Crystal record: CaLa2Pt2PdSn3 (Amm2)

The starting structure is a calculated one from the Open Quantum Materials Database.

Our DFT code relaxed the cell in r2SCAN, with our DFT code's soft PAW datasets, plane waves to 500 eV, Gaussian smearing of 0.1 eV. That geometry also served for the hybrid HISS (our DFT code). A copy was also relaxed with PBEsol (our DFT code) and the machine-learned potential PET-OMat-S.

Computing times, on virtual CPUs of a shared Intel Xeon server
Method | k-points | One run
r2SCAN (our DFT code) | 7×5×5 | 2.3 min on 1 CPU
r2SCAN (VASP) | 7×5×5 | not given
PBEsol (our DFT code) | 7×5×5 | 1.7 min on 1 CPU
r2SCAN+SOC (our DFT code) | 7×5×5 | 2 min on 2 CPUs
HSE06 (our DFT code) | 7×5×5 | 81 s on 6 CPUs
HISS (our DFT code) | 7×5×5 | 2 min on 6 CPUs
PET-OMat-S | n/a | under 1 s on 1 CPU
One run is the wall time to compute the 9-atom cell from scratch, at fixed geometry with those k-points, plus any analysis of its bands, orbitals and charges, which differs between methods.

HISS tends to make a metal's bands too wide and its moments too large, so a GGA is often nearer to measurement. HISS is a doubly range-separated hybrid on PBE, with exact exchange only at middle range. The density of states is a broadened average over interpolated bands, and can be 20% or more from the value at the Fermi level itself.

data_CaLa2Pt2PdSn3
_symmetry_space_group_name_H-M 'Amm2'
_symmetry_Int_Tables_number 38
_cell_length_a 4.19
_cell_length_b 13.219
_cell_length_c 7.577
_cell_angle_alpha 90
_cell_angle_beta 90
_cell_angle_gamma 90
loop_
_atom_site_label
_atom_site_fract_x
_atom_site_fract_y
_atom_site_fract_z
Ca1 0 0 0.0017
Pd1 0 0 0.5909
Sn1 0.5 0 0.3347
Sn2 0.5 0.3788 0.2201
La1 0 0.2089 0.3814
Pt1 0.5 0.1685 0.0952

At 0 K, PBEsol finds no imaginary vibration at the zone centre.

Property | r2SCAN | PBEsol | PET-OMat-S | HISS
Formation energy (eV/atom) | −1.052 | −1.007 | −0.992 | n/a
Volume per atom (Å³) | 23.31 | 22.60 | 23.72 | n/a
Bulk modulus (GPa) | n/a | 96 | 83 | n/a
Density of states at E_F (states/eV per atom) | 0.37 | 0.39 | n/a | 0.30
Shear modulus (GPa) | n/a | 45 | 37 | n/a
Debye temperature from elasticity (K) | n/a | 254 | 232 | n/a
Highest phonon at Γ (cm⁻¹) | n/a | 192 | 180 | n/a

It has no band gap in r2SCAN. It has none in HSE06 or HISS either.